Relaxed structures: RhAsTe

Films of RhAsTe with (010) faces were cut to different thicknesses. Each has the bulk's composition, and bare surfaces. Indices refer to the conventional cell of the ordered crystal (P21/c). The in-plane lattice was held at the bulk's, and all atoms relaxed.

RhAsTe (P21/c), relaxed in PBEsol (VASP):
{"group": "P2_1/c", "cell": {"a": 6.374, "b": 6.171, "c": 6.353, "beta": 104.67}, "sites": [["As", "4e", 0.1339, 0.1325, 0.8639], ["Rh", "4e", 0.2357, 0.0131, 0.2461], ["Te", "4e", 0.3476, 0.6262, 0.1517]]}

The (010) surface of RhAsTe (P21/c), 6.2 Å film, relaxed in r2SCAN (VASP):
12
Lattice="6.4036 -0.0161 0 -1.6424 6.2179 0 0 0 17.7207" pbc="T T F"
Te 1.131 4.076 6.468
As 5.382 0.758 6.61
Rh 1.128 1.499 7.412
Rh 3.563 4.753 7.495
Te 3.61 2.13 7.944
As -0.53 5.39 8.103
As 2.672 5.382 9.618
Te 0.408 2.138 9.776
Rh 0.361 4.761 10.226
Rh 4.33 1.491 10.309
As 2.18 0.766 11.11
Te 4.333 4.068 11.253

The (010) surface of RhAsTe (P21/c), 6.2 Å film, relaxed in PBEsol (VASP):
12
Lattice="6.3532 0.0001 0 -1.6139 6.1661 0 0 0 17.7207" pbc="T T F"
Te 1.153 4.029 6.49
As 5.346 0.763 6.619
Rh 1.128 1.502 7.41
Rh 3.539 4.716 7.494
Te 3.575 2.136 7.957
As -0.524 5.352 8.11
As 2.653 5.352 9.611
Te 0.399 2.136 9.763
Rh 0.363 4.716 10.227
Rh 4.305 1.502 10.31
As 2.169 0.763 11.102
Te 4.329 4.029 11.231

The (010) surface of RhAsTe (P21/c), 9.3 Å film, relaxed in r2SCAN (VASP):
18
Lattice="6.4036 -0.0161 0 -1.6424 6.2179 0 0 0 20.806" pbc="T T F"
Te 1.141 4.067 6.429
As 5.414 0.716 6.585
Rh 1.136 1.471 7.36
Rh 3.57 4.742 7.491
Te 3.636 2.113 7.943
As -0.503 5.34 8.115
Te 0.388 2.146 9.642
As 2.667 5.39 9.579
Rh 0.379 4.748 10.342
Rh 4.383 1.454 10.464
As 2.095 0.811 11.227
Te 4.374 4.055 11.164
As 5.265 0.862 12.691
Te 1.125 4.089 12.863
Rh 1.192 1.46 13.315
Rh 3.626 4.731 13.446
As -0.653 5.486 14.22
Te 3.621 2.135 14.377

The (010) surface of RhAsTe (P21/c), 9.3 Å film, relaxed in PBEsol (VASP):
18
Lattice="6.3532 0.0001 0 -1.6139 6.1661 0 0 0 20.806" pbc="T T F"
Te 1.202 3.991 6.462
As 5.429 0.681 6.592
Rh 1.166 1.47 7.375
Rh 3.561 4.678 7.504
Te 3.636 2.089 7.962
As -0.471 5.285 8.121
Te 0.392 2.143 9.642
As 2.645 5.351 9.568
Rh 0.385 4.706 10.344
Rh 4.354 1.46 10.462
As 2.095 0.815 11.238
Te 4.347 4.023 11.164
As 5.211 0.881 12.685
Te 1.103 4.077 12.844
Rh 1.178 1.489 13.302
Rh 3.574 4.696 13.431
As -0.69 5.485 14.214
Te 3.537 2.175 14.344

The (010) surface of RhAsTe (P21/c), 12.3 Å film, relaxed in r2SCAN (VASP):
24
Lattice="6.4036 -0.0161 0 -1.6424 6.2179 0 0 0 23.8913" pbc="T T F"
Te 1.108 4.089 6.402
As 5.372 0.75 6.57
Rh 1.115 1.477 7.34
Rh 3.556 4.767 7.47
Te 3.621 2.129 7.955
As -0.523 5.356 8.104
Te 0.396 2.148 9.631
As 2.671 5.398 9.569
Rh 0.386 4.756 10.32
Rh 4.392 1.45 10.464
As 2.101 0.837 11.209
Te 4.371 4.055 11.164
As 5.303 0.829 12.682
Te 1.169 4.063 12.728
Rh 1.19 1.459 13.428
Rh 3.588 4.747 13.571
Te 3.598 2.14 14.26
As -0.531 5.406 14.322
As 2.679 5.348 15.787
Te 0.419 2.137 15.936
Rh 0.354 4.775 16.421
Rh 4.317 1.469 16.551
As 2.17 0.758 17.322
Te 4.31 4.08 17.489

The (010) surface of RhAsTe (P21/c), 12.3 Å film, relaxed in PBEsol (VASP):
24
Lattice="6.3532 0.0001 0 -1.6139 6.1661 0 0 0 23.8913" pbc="T T F"
Te 1.148 4.029 6.448
As 5.354 0.742 6.596
Rh 1.124 1.482 7.361
Rh 3.532 4.721 7.491
Te 3.595 2.125 7.986
As -0.51 5.313 8.128
Te 0.386 2.151 9.64
As 2.64 5.373 9.571
Rh 0.383 4.722 10.335
Rh 4.354 1.466 10.475
As 2.087 0.841 11.229
Te 4.343 4.033 11.176
As 5.264 0.841 12.662
Te 1.166 4.033 12.715
Rh 1.178 1.466 13.416
Rh 3.559 4.722 13.556
Te 3.563 2.151 14.252
As -0.536 5.373 14.321
As 2.666 5.313 15.763
Te 0.418 2.125 15.905
Rh 0.355 4.72 16.4
Rh 4.301 1.482 16.53
As 2.178 0.741 17.296
Te 4.325 4.029 17.444
